Sc2Mn3Ir (R-3m)

Sc2Mn3Ir was built from Sc2Fe3Ir (R-3m) by replacing Fe by Mn.

Method
Structure relaxed by PBEsol in our DFT code. Also run on that structure: mBEEF (VASP). Relaxed separately: the hybrid HSE06 (our DFT code) and the machine-learned potential SevenNet-l3i5.

Computing times, on virtual CPUs of a shared AMD EPYC server
Method | k-points | One run
PBEsol (our DFT code) | 9×9×9 | 59 s on 1 CPU
mBEEF (VASP) | 9×9×9 | not given
r2SCAN (our DFT code) | 9×9×9 | 63 s on 1 CPU
HSE06 (our DFT code) | 7×7×7 | 66 s on 8 CPUs
SevenNet-l3i5 | n/a | under 1 s on 1 CPU
PBEsol+DMFT (w2dynamics) | 12×12×12 | not given
One run is the wall time to compute the 6-atom cell from scratch, at fixed geometry with those k-points, plus any analysis of its bands, orbitals and charges, which differs between methods. DMFT's k-points and times are for primitive cells, which can have fewer atoms, and one run covers its bands and all the iterations of its loop.

The formation energy's elemental references include antiferromagnetic fcc Mn. HSE06 tends to make a metal's bands too wide and its moments too large, so a GGA is often nearer to measurement. mBEEF is a meta-GGA that was fitted to molecules, solids and adsorption together. The density of states is a broadened average over interpolated bands, and can be 20% or more from the value at the Fermi level itself. The spins were started parallel, and another order may lie lower.

Structure
The crystal is trigonal (R-3m). Its primitive cell in JSON:
{"lattice_angstrom": [[2.3812, 1.3748, 4.3007], [-2.3812, 1.3748, 4.3007], [0.0, -2.7496, 4.3007]], "species": ["Sc", "Sc", "Mn", "Mn", "Mn", "Ir"], "fractional": [[0.378, 0.378, 0.378], [0.622, 0.622, 0.622], [0.0, 0.0, 0.5], [0.5, 0.0, 0.0], [0.0, 0.5, 0.0], [0.0, 0.0, 0.0]]}

Properties
Property | Method and value
Formation energy (eV/atom) | PBEsol gives −0.388, SevenNet-l3i5 gives −0.406
Spin moment per atom (μB) | PBEsol gives 0.17, HSE06 gives 1.85, mBEEF gives 0.71
Volume per atom (Å³) | PBEsol gives 14.08, SevenNet-l3i5 gives 14.98
Bulk modulus (GPa) | SevenNet-l3i5 gives 128
Density of states at E_F (states/eV per atom) | PBEsol gives 1.20, HSE06 gives 0.72, mBEEF gives 0.71

It has no band gap in PBEsol, and the states at the Fermi level are mainly Mn d. It has none in HSE06 either. With 12×12×12 k-points in place of 9×9×9, PBEsol gives a spin moment per atom of 0.13 μB. Dynamical mean-field theory (PBEsol+DMFT in w2dynamics; U = 6 eV and J = 0.76 eV on Mn d) describes the paramagnet at 600 K. Such results depend on U and J. The paramagnet is a metal whose quasiparticles are damped, so its mass enhancement is rough. It has a mass enhancement of 2.0 and unscreened d moments of up to 1.0 μB.

Stability
At 0 K, r2SCAN in our DFT code finds no imaginary vibration at the zone centre, though HSE06 finds it unstable against strain.